Tetragonal Au4Ga2Sn4BiSb from first principles

This crystal was derived from Au2InSn2Sb (P-4m2; itself made from AuIn2 by substitution) by replacing In by Ga, then replacing 50% of the Sb by Bi in an ordered pattern.

Method
Structure relaxed by PBEsol in the program GPAW. Relaxed separately: the machine-learned potential PET-OMat-S.

Computing times, on virtual CPUs of a shared server
Method | k-points | One run
PBEsol (GPAW) | 5×5×5 | 2 min on 8 CPUs
r2SCAN (VASP) | 5×5×5 | not given
PET-OMat-S | n/a | under 1 s on 1 CPU
One run is the wall time to compute the 12-atom cell from scratch, at fixed geometry with those k-points, plus any analysis of its bands, orbitals and charges, which differs between methods.

The density of states is a broadened average over interpolated bands, and can be 20% or more from the value at the Fermi level itself.

Structure
The crystal is tetragonal (P-42m). Its primitive cell in POSCAR format:
Au4Ga2Sn4BiSb
1.0
4.6677 -4.6677 0
-4.6677 -4.6677 0
0 0 -6.5916
Ga Sn Bi Sb Au
2 4 1 1 4
Direct
0 0 0
0.5 0.5 0
0 0.5 0.5
0.5 0 0.5
0 0.5 0
0.5 0 0
0 0 0.5
0.5 0.5 0.5
0.2555 0.7445 0.228
0.7445 0.2555 0.228
0.7445 0.7445 0.772
0.2555 0.2555 0.772

Properties
Formation energy (eV/atom): PBEsol gives −0.110, PET-OMat-S gives −0.124
Volume per atom (Å³): PBEsol gives 23.94, PET-OMat-S gives 25.26
Density of states within 0.4 eV of E_F (states/eV per atom): PBEsol gives 0.50

It has no band gap in PBEsol. With 6×6×6 k-points in place of 5×5×5, PBEsol gives a density of states within 0.4 eV of E_F of 0.44 states/eV per atom.

Stability
At 0 K, PET-OMat-S finds a vibration that is very soft or unstable.